Relaxed structures: In3Ga2AlN6

In In3Ga2AlN6, every In atom was replaced by Sc, As or Y. Each began in the structure of In3Ga2AlN6, and the atoms and the lattice relaxed within its symmetry.

Sc3Ga2AlN6 (Cm), held on the lattice of In3Ga2AlN6, relaxed in PBEsol (VASP):
{"group": "Cm", "cell": {"a": 12.326, "b": 3.332, "c": 7.966, "beta": 105.19}, "sites": [["Al", "2a", 0.1163, 0, 0.2259], ["Ga", "2a", 0.0571, 0, 0.6048], ["Ga", "2a", 0.2748, 0.5, 0.5536], ["N", "2a", 0.0297, 0.5, 0.1571], ["N", "2a", 0.0682, 0.5, 0.7449], ["N", "2a", 0.181, 0, 0.4771], ["N", "2a", 0.2352, 0, 0.1076], ["N", "2a", 0.3412, 0.5, 0.8093], ["N", "2a", 0.4047, 0.5, 0.4441], ["Sc", "2a", 0.2158, 0.5, 0.9465], ["Sc", "2a", 0.3932, 0, 0.2869], ["Sc", "2a", 0.4429, 0, 0.8821]]}
